Relaxed structures: TiHf2NbC4

One point defect at a time was put into TiHf2NbC4: C vacancy (next to 3 Hf, 2 Nb and 1 Ti); Nb vacancy; H interstitial. The perfect cell has 32 atoms. Its lattice was held, and the atoms relaxed.

TiHf2NbC4 (P2/m), relaxed in r2SCAN:
{"group": "P2/m", "cell": {"a": 5.536, "b": 3.203, "c": 5.541, "beta": 109.41}, "sites": [["C", "2m", 0.2454, 0, 0.7396], ["C", "2n", 0.2513, 0.5, 0.2589], ["Hf", "1a", 0, 0, 0], ["Hf", "1e", 0.5, 0.5, 0], ["Nb", "1g", 0.5, 0, 0.5], ["Ti", "1f", 0, 0.5, 0.5]]}

TiHf2NbC4 (P2/m), relaxed in PBEsol:
{"group": "P2/m", "cell": {"a": 5.495, "b": 3.18, "c": 5.502, "beta": 109.42}, "sites": [["C", "2m", 0.2447, 0, 0.7388], ["C", "2n", 0.2512, 0.5, 0.2594], ["Hf", "1a", 0, 0, 0], ["Hf", "1e", 0.5, 0.5, 0], ["Nb", "1g", 0.5, 0, 0.5], ["Ti", "1f", 0, 0.5, 0.5]]}

A neutral C vacancy (next to 3 Hf, 2 Nb and 1 Ti) in TiHf2NbC4 (P2/m), 32-atom cell, relaxed in r2SCAN:
31
Lattice="0 -6.4055 0 3.6942 -3.2027 5.2256 -7.3769 0 5.2265" pbc="T T T"
C 0.917 -1.601 1.349
C -1.822 -6.395 1.36
C -1.822 -3.213 1.36
Ti -0.906 -1.601 2.6
Ti -1.027 -4.804 2.673
C 0.004 -6.394 3.843
C 0.004 -3.214 3.843
C -2.756 -4.804 3.881
C -2.759 -1.601 3.869
Hf -1.841 -6.417 5.232
Hf -4.567 -4.804 5.189
Hf 0.908 -4.804 5.2
Hf -1.841 -3.191 5.232
Hf -4.618 -1.601 5.23
Hf 0.925 -8.007 5.265
C -0.937 -8.007 6.573
C -3.69 -6.393 6.585
C -0.927 -4.804 6.579
C -3.69 -3.215 6.585
Ti -2.721 -8.007 7.849
Nb -0.007 -6.385 7.832
Ti -2.774 -4.804 7.813
Nb -0.007 -3.223 7.832
Nb -5.484 -6.485 7.882
Nb -5.484 -3.123 7.882
C -4.612 -8.007 9.085
C -1.847 -6.416 9.099
C -4.579 -4.804 9.127
C -1.847 -3.192 9.099
Hf -3.697 -6.363 10.418
Hf -3.697 -3.245 10.418

A neutral C vacancy (next to 3 Hf, 2 Nb and 1 Ti) in TiHf2NbC4 (P2/m), 32-atom cell, relaxed in PBEsol:
31
Lattice="0 -6.3595 0 3.667 -3.1797 5.1883 -7.3238 0 5.19" pbc="T T T"
C 0.909 -1.59 1.343
C -1.807 -6.349 1.354
C -1.807 -3.19 1.354
Ti -0.9 -1.59 2.582
Ti -1.015 -4.77 2.651
C 0.002 -6.348 3.812
C 0.002 -3.191 3.812
C -2.737 -1.59 3.839
C -2.737 -4.77 3.851
Hf 0.917 -7.949 5.224
Hf -1.827 -6.37 5.194
Hf -4.536 -4.77 5.154
Hf 0.902 -4.77 5.166
Hf -1.827 -3.169 5.194
Hf -4.584 -1.59 5.193
C -0.931 -7.949 6.53
C -3.662 -6.348 6.543
C -0.924 -4.77 6.534
C -3.662 -3.191 6.543
Ti -2.707 -7.949 7.793
Nb -5.447 -6.432 7.824
Nb -0.006 -6.342 7.777
Ti -2.753 -4.77 7.759
Nb -0.006 -3.198 7.777
Nb -5.447 -3.107 7.824
C -4.579 -7.949 9.017
C -1.837 -6.369 9.031
C -1.837 -3.17 9.031
C -4.545 -4.77 9.06
Hf -3.669 -6.322 10.348
Hf -3.669 -3.218 10.348

A neutral Nb vacancy in TiHf2NbC4 (P2/m), 32-atom cell, relaxed in r2SCAN:
{"group": "C2/m", "cell": {"a": 12.799, "b": 6.405, "c": 9.041, "beta": 90.06}, "sites": [["C", "4i", 0.0043, 0.5, 0.2454], ["C", "4i", 0.0062, 0, 0.2572], ["C", "4i", 0.2452, 0, 0.2524], ["C", "4i", 0.2499, 0.5, 0.2526], ["C", "8j", 0.1261, 0.2636, 0.0061], ["C", "8j", 0.1279, 0.2521, 0.4976], ["Hf", "2c", 0, 0, 0.5], ["Hf", "2d", 0, 0.5, 0.5], ["Hf", "4i", 0.2428, 0, 0.0014], ["Hf", "8j", 0.1222, 0.2478, 0.7547], ["Nb", "2b", 0, 0.5, 0], ["Nb", "4i", 0.249, 0.5, 0.4986], ["Ti", "8j", 0.1247, 0.2473, 0.2465]]}

A neutral Nb vacancy in TiHf2NbC4 (P2/m), 32-atom cell, relaxed in PBEsol:
{"group": "C2/m", "cell": {"a": 12.707, "b": 6.359, "c": 8.976, "beta": 90.07}, "sites": [["C", "4i", 0.0049, 0.5, 0.246], ["C", "4i", 0.0066, 0, 0.2558], ["C", "4i", 0.2456, 0, 0.2528], ["C", "4i", 0.2488, 0.5, 0.2525], ["C", "8j", 0.1253, 0.2618, 0.0064], ["C", "8j", 0.1279, 0.2513, 0.4971], ["Hf", "2c", 0, 0, 0.5], ["Hf", "2d", 0, 0.5, 0.5], ["Hf", "4i", 0.2432, 0, 0.0014], ["Hf", "8j", 0.1224, 0.2484, 0.754], ["Nb", "2b", 0, 0.5, 0], ["Nb", "4i", 0.2496, 0.5, 0.4992], ["Ti", "8j", 0.1252, 0.2488, 0.2476]]}

A neutral H interstitial in TiHf2NbC4 (P2/m), 32-atom cell, relaxed in r2SCAN:
33
Lattice="0 -6.4055 0 3.6942 -3.2027 5.2256 -7.3769 0 5.2265" pbc="T T T"
Hf -0.004 -6.399 0.005
C -1.834 -6.406 1.348
C 0.918 -4.801 1.341
C 0.923 -1.595 1.346
C -1.829 -3.203 1.351
Nb -3.658 -6.399 2.592
Nb 1.821 -6.406 2.618
Ti -0.911 -4.794 2.597
Ti -0.91 -1.619 2.595
C 0.014 -6.412 3.851
C -2.75 -4.813 3.865
C 0.005 -3.208 3.851
C -2.738 -1.609 3.856
Hf 0.941 -8.015 5.215
Hf -1.785 -6.439 5.164
Hf -4.648 -4.779 5.17
Hf 0.937 -4.802 5.214
Hf -1.831 -3.217 5.215
Hf -4.598 -1.607 5.209
H -3.145 -5.501 6.301
C -0.914 -8.011 6.56
C -3.691 -6.459 6.572
C -0.916 -4.809 6.571
C -3.668 -3.195 6.581
Ti -2.751 -8.017 7.827
Nb 0.017 -6.399 7.814
Nb -5.52 -3.201 7.829
Ti -2.715 -4.732 7.927
C -4.592 -8 9.087
C -1.844 -6.395 9.081
C -4.587 -4.796 9.095
C -1.841 -3.198 9.09
Hf -3.684 -6.399 10.444

A neutral H interstitial in TiHf2NbC4 (P2/m), 32-atom cell, relaxed in PBEsol:
33
Lattice="0 -6.3595 0 3.667 -3.1797 5.1883 -7.3238 0 5.19" pbc="T T T"
Hf -0.003 -6.355 0.003
C -1.818 -6.362 1.344
C 0.908 -4.766 1.336
C -1.815 -3.182 1.346
C 0.915 -1.585 1.339
Nb 1.816 -6.358 2.597
Ti -0.906 -4.765 2.58
Ti -0.904 -1.605 2.578
C 0.011 -6.367 3.818
C -2.729 -4.779 3.835
C 0.002 -3.185 3.821
C -2.719 -1.6 3.827
Hf -1.775 -6.394 5.131
Hf -4.615 -4.746 5.138
Hf 0.933 -7.958 5.178
Hf 0.929 -4.77 5.178
Hf -1.819 -3.194 5.178
Hf -4.565 -1.594 5.174
H -3.102 -5.425 6.233
C -0.911 -7.957 6.518
C -3.657 -6.402 6.532
C -0.914 -4.776 6.527
C -3.641 -3.175 6.538
Nb 0.028 -9.537 7.765
Ti -2.732 -7.958 7.773
Nb 0.016 -6.357 7.763
Nb -5.482 -3.178 7.775
Ti -2.703 -4.709 7.865
C -4.556 -7.943 9.02
C -1.834 -6.35 9.012
C -4.555 -4.763 9.03
C -1.829 -3.175 9.023
Hf -3.658 -6.354 10.372
